Crystal record: Zn2Ge3Sn3O8 (P4mm)

This crystal was derived from Mg2Cd3Sn3O8 (P4mm; itself made from SnO by substitution) by replacing Mg by Zn, then replacing Cd by Ge.

The geometry is from rev-vdW-DF2 (VASP, 520 eV cutoff) under symmetry constraints. Single-point runs followed with the hybrid HSE06 (VASP) and LDA (GPAW).

Computing times, on virtual CPUs of a shared server
Method | k-points | One run
rev-vdW-DF2 (VASP) | 7×7×2 | not given
LDA (GPAW) | 7×7×2 | 4.9 min on 4 CPUs
r2SCAN+rVV10 (VASP) | 7×7×2 | not given
HSE06 (VASP) | 4×4×1 | not given
One run is the wall time to compute the 16-atom cell from scratch, at fixed geometry with those k-points, plus any analysis of its bands, orbitals and charges, which differs between methods.

A machine-learned potential finds that this structure, once disturbed, distorts and gains at least 51 meV per atom. In LDA, the valence edge lies off the points of symmetry and was only roughly located, which at times puts the hole mass 10% or more off.

The crystal is tetragonal (P4mm). Its primitive cell in POSCAR format:
Zn2Ge3Sn3O8
1.0
3.8064 0 0
0 3.8064 0
0 0 17.8754
O Zn Ge Sn
8 2 3 3
Direct
0.5 0 0.9987
0 0.5 0.9987
0.5 0 0.2555
0 0.5 0.2555
0.5 0 0.5108
0 0.5 0.5108
0.5 0 0.738
0 0.5 0.738
0 0 0.5416
0.5 0.5 0.9691
0 0 0.0519
0 0 0.3098
0.5 0.5 0.6823
0.5 0.5 0.1893
0.5 0.5 0.4458
0 0 0.8041

Zn has 4 O at 1.98 Å; Sn has 4 O at 2.23 to 2.24 Å; Ge has 4 O at 2.13 to 2.15 Å.

Property | Method and value
Band gap (eV) | rev-vdW-DF2 gives 0.92, HSE06 gives 1.50, LDA gives 0.84
Formation energy (eV/atom) | rev-vdW-DF2 gives −1.255
Volume per atom (Å³) | rev-vdW-DF2 gives 16.19
Harmonic-mean electron mass (m_e) | rev-vdW-DF2 gives 0.677, LDA gives 0.664
Harmonic-mean hole mass (m_e) | LDA gives 1.53

In rev-vdW-DF2 the gap is indirect; the valence edge is mainly O p and Ge s. Local-orbital LDA in the program CP2K disagrees on the volume per atom, giving 15.04 Å³.